Relaxed structures: Sr2RuNbO6

Biaxial strain was applied to Sr2RuNbO6 in the (001) plane. Positive strain is tensile. The atoms and the rest of the lattice relaxed, so that the only stress is the imposed one.

Sr2RuNbO6 (I4/m), -0.5% biaxial strain in the (001) plane, spin-polarized, relaxed in PBE (VASP):
{"group": "I4/m", "cell": {"a": 5.618, "c": 8.071}, "sites": [["Nb", "2a", 0, 0, 0], ["O", "4e", 0, 0, 0.2477], ["O", "8h", 0.2156, 0.7199, 0], ["Ru", "2b", 0, 0, 0.5], ["Sr", "4d", 0, 0.5, 0.25]]}

Sr2RuNbO6 (I4/m), -0.5% biaxial strain in the (001) plane, spin-polarized, relaxed in PBEsol (SIESTA):
{"group": "I4/m", "cell": {"a": 5.551, "c": 7.976}, "sites": [["Nb", "2a", 0, 0, 0], ["O", "4e", 0, 0, 0.2489], ["O", "8h", 0.2169, 0.719, 0], ["Ru", "2b", 0, 0, 0.5], ["Sr", "4d", 0, 0.5, 0.25]]}

Sr2RuNbO6 (I4/m), -1% biaxial strain in the (001) plane, spin-polarized, relaxed in PBE (VASP):
{"group": "I4/m", "cell": {"a": 5.59, "c": 8.102}, "sites": [["Nb", "2a", 0, 0, 0], ["O", "4e", 0, 0, 0.2477], ["O", "8h", 0.2131, 0.7172, 0], ["Ru", "2b", 0, 0, 0.5], ["Sr", "4d", 0, 0.5, 0.25]]}

Sr2RuNbO6 (I4/m), -1% biaxial strain in the (001) plane, spin-polarized, relaxed in PBEsol (SIESTA):
{"group": "I4/m", "cell": {"a": 5.524, "c": 8.005}, "sites": [["Nb", "2a", 0, 0, 0], ["O", "4e", 0, 0, 0.2489], ["O", "8h", 0.2137, 0.7158, 0], ["Ru", "2b", 0, 0, 0.5], ["Sr", "4d", 0, 0.5, 0.25]]}

Sr2RuNbO6 (I4/m), -1.5% biaxial strain in the (001) plane, spin-polarized, relaxed in PBE (VASP):
{"group": "I4/m", "cell": {"a": 5.561, "c": 8.134}, "sites": [["Nb", "2a", 0, 0, 0], ["O", "4e", 0, 0, 0.2476], ["O", "8h", 0.2105, 0.7145, 0], ["Ru", "2b", 0, 0, 0.5], ["Sr", "4d", 0, 0.5, 0.25]]}

Sr2RuNbO6 (I4/m), -1.5% biaxial strain in the (001) plane, other dimensions held, spin-polarized, relaxed in PBE (VASP):
{"group": "I4/m", "cell": {"a": 5.561, "c": 8.043}, "sites": [["Nb", "2a", 0, 0, 0], ["O", "4e", 0, 0, 0.248], ["O", "8h", 0.2121, 0.7158, 0], ["Ru", "2b", 0, 0, 0.5], ["Sr", "4d", 0, 0.5, 0.25]]}

Sr2RuNbO6 (I4/m), -1.5% biaxial strain in the (001) plane, other dimensions held, spin-polarized, relaxed in PBEsol (SIESTA):
{"group": "I4/m", "cell": {"a": 5.496, "c": 7.95}, "sites": [["Nb", "2a", 0, 0, 0], ["O", "4e", 0, 0, 0.2491], ["O", "8h", 0.2126, 0.7143, 0], ["Ru", "2b", 0, 0, 0.5], ["Sr", "4d", 0, 0.5, 0.25]]}
